Crystal record: MnRuO3 (R3c)

The starting structure is that of Ti2O3 (R-3c), with Ti replaced by equal parts of Mn and Ru in one ordered arrangement.

Method
We optimised the atoms and lattice with plane-wave PBE, keeping the symmetry. For comparison we relaxed it with the machine-learned potential CHGNet 0.3.0.

Computing times, on virtual CPUs of a shared Intel Xeon (Granite Rapids) server
Method | k-points | One run
PBE | 8×8×8 | 1.8 min on 4 CPUs
r2SCAN | 8×8×8 | 1.8 min on 4 CPUs
CHGNet 0.3.0 | n/a | under 1 s on 1 CPU
One run is the wall time to compute the 10-atom cell from scratch, at fixed geometry with those k-points, plus any analysis of its bands, orbitals and charges, which differs between methods.

PBE often misses the gap of magnetic compounds like this one. The formation energy's elemental references include antiferromagnetic fcc Mn. The density of states is a broadened average over interpolated bands, and can be 20% or more from the value at the Fermi level itself. Bulk MnRuO3 was computed with parallel spins. At its relaxed geometry under PBE, the lower of two antiparallel starts ends about 40 meV per magnetic atom higher, and no other order was tried.

Structure
The crystal is trigonal, R3c (No. 161, hexagonal axes), with a = 5.007 Å, c = 14.284 Å. Its sites are O 18b (0.3197, 0.0104, 0.2490); Mn 6a (0, 0, 0.3475); Ru 6a (0, 0, 0.1553).

Stability
At 0 K, CHGNet 0.3.0 finds almost no stiffness against one strain.

Properties
Method | Formation energy (eV/atom) | Spin moment per atom (μB) | Volume per atom (Å³) | Density of states at E_F (states/eV per atom)
PBE | −1.194 | 0.60 | 10.34 | 0.40
CHGNet 0.3.0 | n/a | n/a | 11.04 | n/a

It has no band gap in PBE.